Relaxed structures from a DFT study of Nb on Y's site in Y2O3 (Ia-3)

They can include metastable forms and reference structures, such as a clean host or a free molecule. Learned potentials proposed many of the starting structures, and made any amorphous part.

A periodic cell (NbO48Y31, charge -1, atomic moments summing to 2.2 μB), relaxed in r2SCAN:
80
Lattice="0 0 -10.6087 0 10.6087 0 10.6087 0 0" pbc="T T T"
Y 2.609 2.969 -10.554
Y 7.95 7.626 -10.607
Y 2.656 8.336 -10.571
Y 5.328 10.602 -10.605
Y 0.083 0.058 -10.529
O 3.914 1.409 -9.676
O 6.792 3.941 -9.58
O 1.489 6.691 -9.571
O 9.127 9.246 -9.565
O 9.539 1.512 -9.223
O 0.993 3.879 -9.231
O 6.314 6.828 -9.238
O 4.232 9.2 -9.221
O 6.709 1.043 -9.12
O 3.91 4.266 -9.107
O 9.21 6.36 -9.125
O 1.383 9.52 -9.043
Y 5.302 2.638 -8.32
Y 0 7.962 -8.289
Nb 2.898 0.223 -8.125
Y 8.308 -0.001 -7.956
Y 2.289 5.308 -7.959
Y 7.599 5.316 -7.962
Y 0.075 2.592 -7.639
Y 5.238 8.019 -7.621
O 1.409 0.934 -6.751
O 9.235 4.252 -6.824
O 3.905 6.357 -6.807
O 6.673 9.573 -6.81
O 4.251 1.523 -6.721
O 6.346 3.817 -6.694
O 1.025 6.782 -6.677
O 9.542 9.097 -6.671
O 1.496 3.899 -6.351
O 6.769 6.693 -6.354
O 9.142 1.37 -6.346
O 3.764 9.247 -6.344
Y 5.252 10.607 -5.365
Y 2.657 2.274 -5.325
Y 7.961 2.994 -5.329
Y 5.284 5.304 -5.322
Y 10.6 5.288 -5.314
Y 2.642 7.634 -5.322
Y 7.932 8.297 -5.306
Y 0.004 10.581 -5.299
O 6.787 1.383 -4.287
O 3.798 3.919 -4.269
O 9.107 6.677 -4.269
O 1.477 9.213 -4.229
O 1.03 1.487 -3.936
O 9.554 3.805 -3.934
O 4.25 6.796 -3.932
O 6.326 9.125 -3.941
O 3.92 1.039 -3.823
O 6.673 4.267 -3.826
O 1.363 6.337 -3.807
O 9.218 9.551 -3.804
Y 5.295 2.651 -3.007
Y 10.604 7.957 -2.981
Y 7.611 0.011 -2.667
Y 8.288 5.304 -2.661
Y 2.306 10.606 -2.652
Y 2.988 5.298 -2.645
Y 10.603 2.648 -2.314
Y 5.293 7.96 -2.316
O 9.243 1.041 -1.48
O 1.366 4.264 -1.49
O 6.67 6.345 -1.5
O 3.933 9.569 -1.495
O 6.361 1.501 -1.397
O 4.25 3.808 -1.377
O 9.543 6.808 -1.384
O 1.045 9.13 -1.347
O 1.501 1.395 -1.095
O 9.107 3.934 -1.055
O 6.809 9.226 -1.07
O 3.797 6.695 -1.037
Y 7.96 2.31 -0.008
Y 5.283 5.307 -0.002
Y 10.598 5.323 -0.008

A periodic cell (NbO48Y31, charge +1, atomic moments summing to 0.8 μB), relaxed in r2SCAN:
80
Lattice="0 0 -10.6087 0 10.6087 0 10.6087 0 0" pbc="T T T"
Y 0.021 0.034 -10.599
Y 7.966 7.621 -10.605
Y 2.667 8.316 -10.599
Y 5.317 10.593 -10.596
O 6.79 3.925 -9.556
O 1.497 6.708 -9.557
O 9.165 9.243 -9.565
O 3.619 1.268 -9.4
O 9.558 1.501 -9.229
O 1.034 3.827 -9.237
O 6.33 6.815 -9.233
O 4.24 9.175 -9.196
O 6.662 1.049 -9.116
O 3.92 4.217 -9.11
O 9.232 6.37 -9.103
O 1.509 9.645 -9.023
Y 5.305 2.643 -8.275
Y 0.019 7.966 -8.293
Nb 3.026 0 -7.959
Y 8.308 0 -7.959
Y 2.307 5.304 -7.959
Y 7.615 5.305 -7.959
Y 0.02 2.643 -7.625
Y 5.306 7.966 -7.643
O 1.509 0.965 -6.895
O 9.232 4.239 -6.815
O 3.92 6.393 -6.808
O 6.662 9.56 -6.802
O 4.241 1.432 -6.721
O 6.33 3.794 -6.685
O 1.034 6.782 -6.681
O 9.558 9.109 -6.688
O 3.619 9.34 -6.518
O 9.165 1.366 -6.353
O 1.497 3.902 -6.361
O 6.79 6.684 -6.361
Y 5.317 0.015 -5.321
Y 2.667 2.293 -5.319
Y 7.966 2.988 -5.312
Y 5.303 5.315 -5.308
Y 10.601 5.291 -5.308
Y 2.616 7.603 -5.31
Y 7.956 8.294 -5.307
Y 0.021 10.576 -5.319
O 6.787 1.364 -4.286
O 3.81 3.921 -4.271
O 9.12 6.683 -4.262
O 1.509 9.223 -4.249
O 1.051 1.485 -3.963
O 9.56 3.804 -3.933
O 4.247 6.814 -3.938
O 6.337 9.122 -3.934
O 3.933 1.031 -3.835
O 6.679 4.255 -3.822
O 1.378 6.347 -3.825
O 9.242 9.573 -3.824
Y 5.3 2.653 -3.001
Y 0 7.957 -2.987
Y 2.315 0 -2.655
Y 7.612 0 -2.654
Y 2.995 5.304 -2.654
Y 8.295 5.304 -2.655
Y 0 2.652 -2.323
Y 5.3 7.956 -2.308
O 9.242 1.036 -1.485
O 1.378 4.262 -1.484
O 6.679 6.354 -1.488
O 3.933 9.578 -1.474
O 6.337 1.487 -1.375
O 4.247 3.795 -1.37
O 9.56 6.806 -1.377
O 1.051 9.124 -1.346
O 1.509 1.387 -1.061
O 9.12 3.926 -1.048
O 3.81 6.688 -1.037
O 6.786 9.244 -1.024
Y 7.956 2.316 -0.002
Y 2.616 3.006 0.001
Y 5.303 5.294 -0.002
Y 10.601 5.318 -0.001

A periodic cell (NbO96Y63, charge +2), relaxed in r2SCAN:
160
Lattice="-10.6087 -10.6087 0 -10.6087 0 -10.6087 0 -10.6087 -10.6087" pbc="T T T"
O -11.949 -11.883 -20.389
O -14.858 -14.405 -19.852
O -17.303 -16.96 -19.728
Y -13.603 -15.899 -18.561
Y -12.898 -10.626 -18.562
Y -15.918 -13.26 -18.225
Y -10.565 -7.949 -18.21
O -17.296 -14.862 -17.403
O -11.657 -12.101 -17.355
O -14.516 -11.641 -17.428
O -9.224 -9.574 -17.402
O -16.96 -19.727 -17.303
O -14.863 -17.403 -17.296
O -19.728 -17.303 -16.96
O -14.428 -14.53 -16.961
O -12.111 -9.233 -17.034
Y -13.26 -18.225 -15.918
Y -15.916 -15.916 -15.916
Y -18.561 -13.603 -15.899
Y -13.266 -12.924 -15.918
Y -10.605 -10.611 -15.91
Y -7.947 -8.301 -15.897
O -14.405 -19.851 -14.858
O -17.403 -17.296 -14.863
O -12.111 -14.543 -14.873
O -9.126 -11.985 -14.877
O -14.416 -9.233 -14.876
O -11.641 -17.428 -14.516
O -16.96 -14.427 -14.53
O -14.873 -12.11 -14.544
O -9.573 -9.12 -14.541
O -11.654 -6.803 -14.544
O -14.53 -16.96 -14.428
O -19.852 -14.858 -14.405
O -9.234 -14.876 -14.416
O -11.991 -11.654 -14.444
O -6.674 -9.563 -14.414
Y -15.899 -18.561 -13.603
Y -10.612 -13.264 -13.606
Y -18.225 -15.918 -13.26
Y -12.925 -15.917 -13.265
Y -3.007 -10.652 -13.268
Y -13.606 -10.612 -13.265
Y -8.302 -10.609 -13.258
Y -12.916 -5.32 -13.27
Y -10.627 -18.562 -12.899
Y -15.918 -13.265 -12.924
Y -5.321 -13.27 -12.916
Y -10.608 -7.958 -12.915
O -9.234 -17.034 -12.111
O -14.544 -14.873 -12.111
O -17.355 -11.656 -12.102
O -6.677 -11.644 -12.097
O -11.99 -9.566 -12.105
O -9.232 -6.341 -12.091
O -11.655 -14.444 -11.991
O -9.567 -12.105 -11.99
O -14.876 -9.126 -11.986
O -4.184 -9.106 -11.984
O -6.341 -6.801 -11.984
O -11.643 -3.815 -11.993
O -11.883 -20.389 -11.949
O -20.389 -11.948 -11.883
O -12.101 -17.355 -11.657
O -6.803 -14.543 -11.654
O -14.444 -11.991 -11.655
O -9.112 -9.227 -11.651
O -17.428 -14.516 -11.641
O -3.816 -11.993 -11.643
O -12.097 -6.676 -11.645
Y -13.268 -3.006 -10.652
Y -7.949 -18.21 -10.565
Y -10.611 -15.909 -10.605
Y -13.264 -13.606 -10.612
Y -18.562 -12.898 -10.627
Y -7.959 -12.915 -10.608
Y -15.91 -10.605 -10.611
Y -10.609 -10.608 -10.609
Y -5.308 -10.612 -10.607
Nb 0 -10.607 -10.608
Y -13.259 -8.302 -10.61
Y -2.656 -8.319 -10.591
Y -7.953 -7.611 -10.606
Y -10.607 -5.307 -10.612
Y -5.304 -5.304 -10.609
O -9.121 -14.54 -9.573
O -12.105 -11.989 -9.567
O -17.402 -9.224 -9.574
O -6.773 -9.226 -9.563
O -14.414 -6.674 -9.564
O -3.789 -6.701 -9.577
O -9.116 -3.862 -9.561
O -0.827 -9.268 -9.334
O -9.335 -0.828 -9.269
O -9.574 -17.401 -9.224
O -14.876 -14.416 -9.233
O -17.034 -12.11 -9.234
O -6.341 -12.091 -9.232
O -11.65 -9.112 -9.228
O -9.563 -6.773 -9.226
O -11.986 -14.876 -9.127
O -9.228 -11.65 -9.112
O -14.541 -9.573 -9.121
O -3.862 -9.56 -9.116
O -6.673 -6.344 -9.107
O -11.984 -4.183 -9.107
Y -10.609 -13.258 -8.302
Y -5.3 -7.952 -8.293
Y -15.897 -7.947 -8.301
Y -10.591 -2.655 -8.319
Y -12.915 -10.608 -7.959
Y -7.611 -10.605 -7.953
Y -8.293 -5.299 -7.952
Y -2.993 -5.299 -7.957
Y -8.301 -15.896 -7.947
Y -18.211 -10.565 -7.949
Y -10.605 -7.952 -7.611
Y -5.318 -2.656 -7.614
O -14.543 -11.654 -6.803
O -9.226 -9.562 -6.773
O -1.366 -6.359 -6.813
O -11.984 -6.341 -6.801
O -6.687 -4.256 -6.79
O -9.564 -14.414 -6.674
O -11.645 -12.096 -6.677
O -6.344 -9.106 -6.674
O -4.257 -6.789 -6.688
O -9.576 -3.789 -6.701
O -3.814 -3.921 -6.355
O -6.813 -1.365 -6.359
O -6.801 -11.984 -6.341
O -12.091 -9.232 -6.341
O -9.107 -6.673 -6.344
Y -13.27 -12.916 -5.321
Y -10.612 -10.606 -5.308
Y -5.304 -10.608 -5.304
Y -7.952 -8.292 -5.299
Y -2.656 -7.614 -5.318
Y -10.609 -5.304 -5.304
Y -5.301 -5.301 -5.301
Y 0 -5.304 -5.304
Y -7.957 -2.992 -5.299
Y -5.304 0 -5.304
O -6.79 -6.687 -4.257
O -1.49 -3.914 -4.258
O -9.107 -11.983 -4.184
O -9.561 -9.116 -3.862
O -6.355 -3.814 -3.921
O -4.258 -1.489 -3.914
O -11.993 -11.643 -3.816
O -6.701 -9.576 -3.789
O -3.921 -6.354 -3.815
Y -10.652 -13.268 -3.006
Y -5.299 -7.957 -2.992
Y -8.319 -10.591 -2.655
Y -7.614 -5.318 -2.656
O -3.915 -4.257 -1.49
O -6.359 -6.812 -1.366
O -9.269 -9.335 -0.827
Y -5.304 -5.304 0

A periodic cell (NbO96Y63, atomic moments summing to 1.6 μB), relaxed in r2SCAN:
160
Lattice="-10.6087 -10.6087 0 -10.6087 0 -10.6087 0 -10.6087 -10.6087" pbc="T T T"
O -12.047 -11.926 -20.237
O -14.86 -14.407 -19.846
O -17.296 -16.963 -19.725
Y -13.6 -15.902 -18.569
Y -12.895 -10.604 -18.584
Y -15.912 -13.258 -18.223
Y -10.602 -7.975 -18.244
O -17.292 -14.868 -17.407
O -14.529 -11.65 -17.414
O -9.229 -9.573 -17.401
O -16.959 -19.726 -17.299
O -14.865 -17.404 -17.295
O -11.645 -12.101 -17.314
O -19.725 -17.297 -16.959
O -14.42 -14.533 -16.959
O -12.099 -9.232 -16.965
Y -13.259 -18.222 -15.913
Y -15.913 -15.914 -15.916
Y -18.568 -13.604 -15.908
Y -13.258 -12.914 -15.925
Y -10.608 -10.61 -15.915
Y -7.956 -8.302 -15.914
O -14.406 -19.846 -14.86
O -17.403 -17.294 -14.87
O -12.104 -14.537 -14.873
O -9.117 -11.988 -14.868
O -14.419 -9.231 -14.87
O -11.648 -17.421 -14.525
O -16.956 -14.422 -14.537
O -14.866 -12.105 -14.54
O -9.566 -9.117 -14.534
O -11.651 -6.798 -14.535
O -14.533 -16.958 -14.423
O -19.843 -14.863 -14.41
O -9.232 -14.874 -14.417
O -11.987 -11.653 -14.427
O -6.68 -9.566 -14.419
Y -15.905 -18.569 -13.604
Y -10.611 -13.262 -13.608
Y -18.22 -15.914 -13.263
Y -12.914 -15.92 -13.262
Y -13.605 -10.611 -13.263
Y -8.303 -10.609 -13.26
Y -12.916 -5.305 -13.262
Y -2.981 -10.625 -13.24
Y -10.624 -18.591 -12.886
Y -15.911 -13.263 -12.92
Y -5.31 -13.263 -12.914
Y -10.607 -7.956 -12.915
O -9.235 -16.994 -12.102
O -14.533 -14.874 -12.103
O -17.287 -11.65 -12.107
O -6.687 -11.652 -12.1
O -11.986 -9.567 -12.103
O -9.23 -6.345 -12.099
O -11.953 -20.233 -12.016
O -11.65 -14.427 -11.989
O -20.171 -12.082 -11.967
O -9.569 -12.103 -11.987
O -14.866 -9.118 -11.986
O -4.244 -9.12 -11.986
O -6.345 -6.802 -11.986
O -11.651 -3.821 -11.986
O -12.105 -17.306 -11.651
O -17.406 -14.534 -11.657
O -6.802 -14.54 -11.65
O -14.417 -11.991 -11.654
O -3.825 -11.987 -11.645
O -9.114 -9.229 -11.65
O -12.099 -6.682 -11.649
Y -7.973 -18.245 -10.592
Y -10.61 -15.918 -10.609
Y -13.26 -13.61 -10.61
Y -18.571 -12.905 -10.625
Y -7.959 -12.916 -10.607
Y -15.908 -10.613 -10.61
Y -10.608 -10.609 -10.608
Y -5.31 -10.604 -10.606
Y -13.258 -8.302 -10.609
Y -2.646 -8.313 -10.591
Y -7.958 -7.608 -10.607
Y -10.607 -5.3 -10.607
Y -5.304 -5.304 -10.608
Y -13.244 -2.974 -10.624
O -9.119 -14.536 -9.567
O -12.103 -11.989 -9.566
O -17.393 -9.231 -9.57
O -6.8 -9.227 -9.562
O -14.415 -6.678 -9.566
O -3.811 -6.684 -9.56
O -9.112 -3.912 -9.565
O -9.566 -17.397 -9.23
O -14.872 -14.416 -9.23
O -16.973 -12.098 -9.23
O -6.351 -12.1 -9.23
O -11.648 -9.115 -9.229
O -1.045 -9.137 -9.25
O -9.567 -6.791 -9.226
O -9.264 -0.985 -9.2
O -11.987 -14.873 -9.117
O -9.231 -11.651 -9.113
O -14.531 -9.566 -9.116
O -3.93 -9.568 -9.109
O -6.684 -6.344 -9.113
O -11.983 -4.224 -9.114
Y -10.61 -13.262 -8.301
Y -15.908 -7.955 -8.303
Y -5.306 -7.955 -8.296
Y -10.593 -2.627 -8.329
Y -8.302 -15.913 -7.954
Y -18.237 -10.594 -7.976
Y -12.915 -10.609 -7.956
Y -7.612 -10.607 -7.952
Y -8.303 -5.298 -7.954
Y -2.997 -5.304 -7.954
Y -10.606 -7.956 -7.608
Y -5.312 -2.649 -7.612
O -14.537 -11.652 -6.797
O -9.23 -9.564 -6.789
O -1.374 -6.355 -6.806
O -11.986 -6.344 -6.799
O -6.684 -4.26 -6.793
O -9.566 -14.42 -6.681
O -11.652 -12.101 -6.682
O -6.351 -9.113 -6.676
O -4.262 -6.796 -6.68
O -9.57 -3.797 -6.691
O -6.811 -1.371 -6.356
O -6.798 -11.987 -6.346
O -12.1 -9.23 -6.348
O -9.113 -6.68 -6.344
O -3.814 -3.923 -6.346
Y -13.261 -12.916 -5.303
Y -10.609 -10.609 -5.301
Y -5.304 -10.609 -5.304
Y -7.959 -8.304 -5.291
Y -2.649 -7.614 -5.308
Y -10.609 -5.305 -5.303
Y -5.304 -5.304 -5.3
Y 0 -5.305 -5.304
Y -7.958 -2.995 -5.303
Y -5.304 0 -5.304
O -9.118 -11.986 -4.251
O -6.797 -6.685 -4.257
O -1.492 -3.921 -4.257
O -9.572 -9.117 -3.902
O -6.352 -3.814 -3.921
O -4.258 -1.492 -3.917
O -11.988 -11.645 -3.815
O -6.688 -9.569 -3.802
O -3.926 -6.35 -3.809
Y -10.615 -13.243 -2.972
Y -5.306 -7.961 -2.993
Y -8.322 -10.613 -2.632
Y -7.617 -5.316 -2.647
O -3.921 -4.255 -1.492
O -6.357 -6.81 -1.369
O -9.171 -9.292 -0.979
Y -5.304 -5.305 0.001
Nb 0 -0.001 0

A periodic cell (NbO96Y63, charge -2, atomic moments summing to 2.8 μB), relaxed in r2SCAN:
160
Lattice="-10.6087 -10.6087 0 -10.6087 0 -10.6087 0 -10.6087 -10.6087" pbc="T T T"
Nb -21.128 -21.148 -21.093
O -12.084 -11.986 -20.16
O -14.87 -14.423 -19.841
O -17.298 -16.962 -19.717
Y -13.607 -15.933 -18.552
Y -12.899 -10.62 -18.593
Y -10.592 -8.002 -18.251
Y -15.914 -13.268 -18.223
O -17.295 -14.87 -17.4
O -14.538 -11.66 -17.41
O -9.232 -9.582 -17.368
O -16.981 -19.723 -17.301
O -14.863 -17.422 -17.279
O -11.654 -12.117 -17.282
O -19.722 -17.298 -16.958
O -14.422 -14.542 -16.952
O -12.098 -9.245 -16.942
Y -15.905 -15.937 -15.918
Y -18.582 -13.599 -15.903
Y -13.265 -12.915 -15.919
Y -10.615 -10.619 -15.915
Y -5.336 -10.626 -15.924
Y -7.967 -8.31 -15.914
Y -10.614 -5.317 -15.917
Y -13.196 -18.281 -15.827
O -14.533 -19.839 -14.919
O -17.412 -17.295 -14.868
O -12.105 -14.512 -14.873
O -9.12 -11.993 -14.867
O -14.417 -9.237 -14.876
O -11.605 -17.306 -14.521
O -16.959 -14.425 -14.535
O -14.876 -12.109 -14.535
O -9.581 -9.124 -14.526
O -11.656 -6.813 -14.538
O -14.53 -16.962 -14.406
O -19.844 -14.879 -14.418
O -9.226 -14.86 -14.422
O -11.992 -11.653 -14.413
O -6.718 -9.574 -14.421
Y -15.92 -18.579 -13.615
Y -10.612 -13.267 -13.61
Y -18.225 -15.913 -13.261
Y -12.908 -15.919 -13.261
Y -13.613 -10.616 -13.266
Y -8.313 -10.617 -13.262
Y -2.913 -10.531 -13.307
Y -12.922 -5.31 -13.263
Y -10.702 -18.678 -12.945
Y -15.923 -13.267 -12.913
Y -5.288 -13.251 -12.922
Y -10.617 -7.966 -12.919
O -9.254 -16.966 -12.106
O -14.541 -14.87 -12.101
O -17.284 -11.659 -12.108
O -6.693 -11.659 -12.107
O -11.993 -9.578 -12.11
O -9.238 -6.359 -12.111
O -11.657 -14.419 -11.987
O -20.178 -12.087 -11.959
O -9.573 -12.11 -11.987
O -14.866 -9.121 -11.996
O -4.266 -9.12 -12.003
O -6.36 -6.803 -11.989
O -11.659 -3.834 -11.985
O -11.964 -20.254 -11.942
O -17.412 -14.54 -11.651
O -6.802 -14.542 -11.653
O -14.415 -11.994 -11.656
O -3.811 -11.984 -11.66
O -9.124 -9.237 -11.651
O -12.11 -6.699 -11.66
O -12.127 -17.305 -11.649
Y -8.021 -18.268 -10.607
Y -10.612 -15.935 -10.624
Y -13.267 -13.616 -10.608
Y -18.6 -12.903 -10.611
Y -7.96 -12.925 -10.609
Y -15.919 -10.613 -10.613
Y -10.616 -10.618 -10.612
Y -5.293 -10.621 -10.627
Y -13.268 -8.31 -10.613
Y -2.644 -8.334 -10.601
Y -7.963 -7.618 -10.612
Y -10.62 -5.314 -10.61
Y -5.307 -5.315 -10.615
Y -13.247 -2.968 -10.612
O -9.125 -14.53 -9.563
O -12.103 -11.997 -9.576
O -17.374 -9.226 -9.586
O -6.814 -9.24 -9.572
O -14.42 -6.691 -9.567
O -3.827 -6.691 -9.562
O -9.121 -3.959 -9.59
O -11.649 -9.12 -9.257
O -9.581 -17.377 -9.221
O -14.879 -14.429 -9.234
O -16.947 -12.096 -9.245
O -6.359 -12.11 -9.231
O -1.125 -9.08 -9.184
O -9.571 -6.812 -9.24
O -11.996 -14.871 -9.114
O -9.24 -11.655 -9.118
O -14.532 -9.571 -9.126
O -3.954 -9.588 -9.112
O -6.69 -6.355 -9.122
O -11.997 -4.285 -9.123
O -9.198 -1.155 -9.055
Y -10.62 -13.26 -8.289
Y -15.914 -7.96 -8.294
Y -5.311 -7.97 -8.311
Y -10.618 -2.651 -8.318
Y -8.306 -15.917 -7.958
Y -18.265 -10.59 -8.005
Y -12.927 -10.623 -7.966
Y -8.308 -5.306 -7.967
Y -3 -5.322 -7.962
Y -7.629 -10.613 -7.949
Y -10.613 -7.964 -7.62
Y -5.322 -2.651 -7.625
O -14.553 -11.666 -6.811
O -9.247 -9.564 -6.793
O -11.98 -6.354 -6.789
O -1.377 -6.364 -6.807
O -6.684 -4.274 -6.804
O -9.573 -14.424 -6.678
O -11.675 -12.099 -6.679
O -6.348 -9.129 -6.692
O -4.269 -6.813 -6.685
O -9.555 -3.808 -6.696
O -12.127 -9.226 -6.431
O -9.11 -6.681 -6.361
O -3.821 -3.942 -6.358
O -6.828 -1.386 -6.378
O -6.803 -11.994 -6.345
Y -13.268 -12.935 -5.304
Y -5.306 -10.613 -5.309
Y -7.958 -8.308 -5.308
Y -2.648 -7.624 -5.316
Y -10.607 -5.294 -5.313
Y -5.31 -5.311 -5.304
Y -7.959 -2.998 -5.316
Y -10.69 -10.543 -5.226
O -9.141 -11.989 -4.25
O -6.799 -6.687 -4.262
O -1.501 -3.958 -4.267
O -9.499 -9.107 -3.935
O -6.347 -3.816 -3.929
O -4.263 -1.489 -3.938
O -12.004 -11.746 -3.8
O -6.663 -9.579 -3.814
O -3.928 -6.359 -3.816
Y -10.606 -13.252 -2.961
Y -5.315 -7.965 -2.996
Y -8.315 -10.614 -2.635
Y -7.632 -5.325 -2.641
O -3.929 -4.267 -1.496
O -6.362 -6.816 -1.373
O -9.109 -9.227 -1.113
Y -5.315 -5.315 0.001

A periodic cell (NbO96Y63, charge -1, atomic moments summing to 2.3 μB), relaxed in r2SCAN:
160
Lattice="-10.6087 -10.6087 0 -10.6087 0 -10.6087 0 -10.6087 -10.6087" pbc="T T T"
O -12.136 -12.007 -20.116
O -14.868 -14.416 -19.843
O -17.291 -16.957 -19.72
Y -13.602 -15.911 -18.575
Y -12.897 -10.606 -18.583
Y -15.91 -13.261 -18.221
Y -10.607 -7.979 -18.248
O -17.29 -14.871 -17.403
O -14.536 -11.654 -17.401
O -9.228 -9.565 -17.392
O -16.956 -19.72 -17.291
O -14.871 -17.403 -17.29
O -11.641 -12.102 -17.27
O -19.72 -17.291 -16.957
O -14.414 -14.534 -16.958
O -12.091 -9.226 -16.943
Y -13.26 -18.221 -15.91
Y -15.909 -15.909 -15.909
Y -18.575 -13.602 -15.911
Y -13.258 -12.911 -15.914
Y -10.607 -10.607 -15.911
Y -7.956 -8.301 -15.914
O -14.416 -19.843 -14.868
O -17.403 -17.29 -14.871
O -12.099 -14.531 -14.869
O -9.112 -11.989 -14.865
O -14.418 -9.232 -14.87
O -11.653 -17.401 -14.536
O -16.958 -14.415 -14.534
O -14.869 -12.099 -14.531
O -9.561 -9.115 -14.527
O -11.648 -6.801 -14.535
O -14.534 -16.958 -14.415
O -19.843 -14.868 -14.416
O -9.232 -14.87 -14.418
O -11.985 -11.649 -14.411
O -6.685 -9.57 -14.42
Y -15.91 -18.575 -13.602
Y -10.609 -13.26 -13.605
Y -18.22 -15.91 -13.261
Y -12.91 -15.913 -13.259
Y -13.605 -10.61 -13.26
Y -8.303 -10.61 -13.259
Y -12.918 -5.309 -13.263
Y -2.969 -10.623 -13.234
Y -10.605 -18.582 -12.898
Y -15.913 -13.259 -12.911
Y -5.309 -13.263 -12.919
Y -10.607 -7.959 -12.915
O -12.006 -20.115 -12.138
O -9.226 -16.943 -12.091
O -14.531 -14.869 -12.099
O -6.694 -11.656 -12.102
O -17.27 -11.641 -12.102
O -11.985 -9.57 -12.102
O -9.227 -6.355 -12.106
O -11.649 -14.411 -11.985
O -20.115 -12.137 -12.007
O -9.57 -12.102 -11.985
O -14.864 -9.113 -11.989
O -4.275 -9.127 -11.985
O -6.347 -6.8 -11.986
O -11.65 -3.845 -11.996
O -17.401 -14.536 -11.654
O -3.845 -11.996 -11.651
O -12.101 -6.695 -11.656
O -12.101 -17.27 -11.642
O -6.801 -14.535 -11.649
O -14.411 -11.985 -11.649
O -9.115 -9.234 -11.649
Y -7.979 -18.247 -10.608
Y -10.606 -15.911 -10.607
Y -13.259 -13.605 -10.609
Y -18.582 -12.898 -10.606
Y -7.959 -12.915 -10.608
Y -15.911 -10.607 -10.607
Y -10.609 -10.609 -10.609
Y -5.306 -10.611 -10.608
Y -13.259 -8.303 -10.61
Y -2.626 -8.324 -10.61
Y -7.956 -7.613 -10.609
Y -10.608 -5.307 -10.611
Y -5.303 -5.306 -10.61
Y -13.234 -2.97 -10.623
O -9.115 -14.527 -9.562
O -12.102 -11.985 -9.57
O -17.391 -9.228 -9.565
O -6.806 -9.231 -9.565
O -14.419 -6.685 -9.571
O -3.812 -6.683 -9.565
O -9.113 -3.94 -9.571
O -9.565 -17.392 -9.228
O -14.869 -14.418 -9.232
O -16.943 -12.091 -9.227
O -6.355 -12.106 -9.228
O -11.648 -9.116 -9.234
O -1.057 -9.121 -9.235
O -9.565 -6.806 -9.231
O -11.989 -14.865 -9.113
O -9.233 -11.649 -9.116
O -14.527 -9.562 -9.115
O -3.94 -9.571 -9.114
O -6.684 -6.347 -9.118
O -11.985 -4.275 -9.127
O -9.235 -1.057 -9.122
Y -10.61 -13.259 -8.303
Y -15.914 -7.956 -8.301
Y -5.302 -7.959 -8.307
Y -10.609 -2.626 -8.323
Y -8.301 -15.914 -7.957
Y -18.247 -10.608 -7.979
Y -12.915 -10.608 -7.959
Y -7.612 -10.609 -7.956
Y -8.306 -5.302 -7.959
Y -2.998 -5.308 -7.96
Y -10.609 -7.956 -7.613
Y -5.307 -2.647 -7.614
O -14.534 -11.649 -6.801
O -9.231 -9.565 -6.806
O -1.378 -6.351 -6.805
O -11.986 -6.348 -6.8
O -6.684 -4.261 -6.802
O -9.57 -14.42 -6.685
O -11.655 -12.102 -6.695
O -6.347 -9.118 -6.684
O -4.261 -6.802 -6.684
O -9.564 -3.812 -6.683
O -12.105 -9.227 -6.355
O -3.816 -3.93 -6.351
O -6.805 -1.378 -6.351
O -6.799 -11.986 -6.348
O -9.118 -6.684 -6.347
Y -13.263 -12.919 -5.309
Y -10.611 -10.608 -5.307
Y -5.305 -10.61 -5.303
Y -7.958 -8.307 -5.302
Y -2.646 -7.614 -5.307
Y -10.61 -5.303 -5.306
Y -5.308 -5.308 -5.308
Y -0.001 -5.304 -5.305
Y -7.959 -2.999 -5.308
Y -5.304 -0.001 -5.305
O -9.127 -11.985 -4.275
O -6.801 -6.684 -4.261
O -1.504 -3.931 -4.266
O -9.571 -9.114 -3.94
O -6.35 -3.817 -3.93
O -4.266 -1.505 -3.932
O -11.995 -11.651 -3.845
O -6.683 -9.565 -3.812
O -3.929 -6.351 -3.817
Y -10.623 -13.234 -2.97
Y -5.307 -7.959 -2.999
Y -8.323 -10.61 -2.626
Y -7.614 -5.307 -2.647
O -3.931 -4.266 -1.505
O -6.351 -6.805 -1.378
O -9.121 -9.235 -1.057
Y -5.304 -5.305 -0.001
Nb -0.049 -0.05 -0.05
